Relaxed structures: Rh3MnAs4

In Rh3MnAs4, every Mn atom was replaced by V or Re. Each began in the structure of Rh3MnAs4, and the atoms and the lattice relaxed within its symmetry.

Rh3MnAs4 (Pm), spin-polarized, relaxed in PBEsol (our DFT code):
{"group": "Pm", "cell": {"a": 5.505, "b": 3.543, "c": 6.054, "beta": 90.33}, "sites": [["As", "1a", 0.3033, 0, 0.2735], ["As", "1a", 0.8188, 0, 0.621], ["As", "1b", 0.1911, 0.5, 0.7885], ["As", "1b", 0.7123, 0.5, 0.103], ["Mn", "1a", 0.001, 0, 0.999], ["Rh", "1a", 0.5004, 0, 0.8947], ["Rh", "1b", 0.0053, 0.5, 0.3931], ["Rh", "1b", 0.5031, 0.5, 0.4979]]}

Rh3MnAs4 (Pm), spin-polarized, relaxed in MS-PBEl (VASP) (doubtful):
{"group": "Pm", "cell": {"a": 5.6, "b": 3.582, "c": 6.059, "beta": 90.12}, "sites": [["As", "1a", 0.3063, 0, 0.2776], ["As", "1a", 0.8166, 0, 0.6174], ["As", "1b", 0.1969, 0.5, 0.7861], ["As", "1b", 0.7037, 0.5, 0.1063], ["Mn", "1a", 0.9991, 0, 0.0033], ["Rh", "1a", 0.501, 0, 0.8929], ["Rh", "1b", 0.0067, 0.5, 0.3899], ["Rh", "1b", 0.505, 0.5, 0.4972]]}

Rh3MnAs4 (Pm), spin-polarized, relaxed in HSE06 (our DFT code):
{"group": "Pm", "cell": {"a": 5.65, "b": 3.654, "c": 6.138, "beta": 91.22}, "sites": [["As", "1a", 0.3028, 0, 0.2886], ["As", "1a", 0.8058, 0, 0.6062], ["As", "1b", 0.2124, 0.5, 0.7735], ["As", "1b", 0.6839, 0.5, 0.122], ["Mn", "1a", 0.9991, 0, 0.9915], ["Rh", "1a", 0.5102, 0, 0.9035], ["Rh", "1b", 0.0075, 0.5, 0.3928], ["Rh", "1b", 0.5136, 0.5, 0.4926]]}

Rh3MnAs4 (Pm), spin-polarized, relaxed in AM05 (SIESTA):
{"group": "Pm", "cell": {"a": 5.565, "b": 3.558, "c": 6.061, "beta": 90.25}, "sites": [["As", "1a", 0.3049, 0, 0.2742], ["As", "1a", 0.819, 0, 0.6201], ["As", "1b", 0.1905, 0.5, 0.7885], ["As", "1b", 0.7094, 0.5, 0.1037], ["Mn", "1a", 0.9989, 0, 0.0016], ["Rh", "1a", 0.4984, 0, 0.8927], ["Rh", "1b", 0.0081, 0.5, 0.391], ["Rh", "1b", 0.506, 0.5, 0.499]]}

Rh3VAs4 (Pm), spin-polarized, relaxed in PBEsol (our DFT code):
{"group": "Pm", "cell": {"a": 5.615, "b": 3.516, "c": 6.144, "beta": 90.4}, "sites": [["As", "1a", 0.3045, 0, 0.2767], ["As", "1a", 0.8176, 0, 0.6225], ["As", "1b", 0.1995, 0.5, 0.7783], ["As", "1b", 0.7023, 0.5, 0.112], ["Rh", "1a", 0.4979, 0, 0.8931], ["Rh", "1b", 0.0094, 0.5, 0.3927], ["Rh", "1b", 0.5091, 0.5, 0.4926], ["V", "1a", 0.9949, 0, 0.0028]]}

Rh3VAs4 (Pm), spin-polarized, relaxed in HSE06 (our DFT code):
{"group": "Pm", "cell": {"a": 5.63, "b": 3.574, "c": 6.14, "beta": 91.15}, "sites": [["As", "1a", 0.306, 0, 0.2833], ["As", "1a", 0.8158, 0, 0.616], ["As", "1b", 0.2043, 0.5, 0.7748], ["As", "1b", 0.6905, 0.5, 0.1181], ["Rh", "1a", 0.5051, 0, 0.9002], ["Rh", "1b", 0.0046, 0.5, 0.3935], ["Rh", "1b", 0.5083, 0.5, 0.4919], ["V", "1a", 0.0007, 0, 0.993]]}

Rh3ReAs4 (Pm), relaxed in MS-PBEl (VASP):
{"group": "Pm", "cell": {"a": 5.648, "b": 3.525, "c": 6.223, "beta": 90.62}, "sites": [["As", "1a", 0.3078, 0, 0.279], ["As", "1a", 0.8146, 0, 0.6189], ["As", "1b", 0.2017, 0.5, 0.7744], ["As", "1b", 0.7009, 0.5, 0.1133], ["Re", "1a", 0.004, 0, 0.001], ["Rh", "1a", 0.5018, 0, 0.8909], ["Rh", "1b", 0.002, 0.5, 0.3993], ["Rh", "1b", 0.5026, 0.5, 0.4939]]}

Rh3ReAs4 (Pm), relaxed in HSE06 (our DFT code):
{"group": "Pm", "cell": {"a": 5.691, "b": 3.47, "c": 6.209, "beta": 90.81}, "sites": [["As", "1a", 0.3085, 0, 0.2765], ["As", "1a", 0.8141, 0, 0.621], ["As", "1b", 0.2027, 0.5, 0.772], ["As", "1b", 0.7021, 0.5, 0.1148], ["Re", "1a", 0.0055, 0, 0.0015], ["Rh", "1a", 0.5032, 0, 0.8908], ["Rh", "1b", 0.0001, 0.5, 0.4016], ["Rh", "1b", 0.4989, 0.5, 0.4927]]}

Rh3ReAs4 (Pm), relaxed in AM05 (SIESTA):
{"group": "Pm", "cell": {"a": 5.704, "b": 3.506, "c": 6.226, "beta": 90.55}, "sites": [["As", "1a", 0.3076, 0, 0.2785], ["As", "1a", 0.8129, 0, 0.6186], ["As", "1b", 0.2006, 0.5, 0.7725], ["As", "1b", 0.6997, 0.5, 0.1152], ["Re", "1a", 0.0015, 0, 0.0026], ["Rh", "1a", 0.4991, 0, 0.89], ["Rh", "1b", 0.0068, 0.5, 0.3974], ["Rh", "1b", 0.5071, 0.5, 0.4959]]}
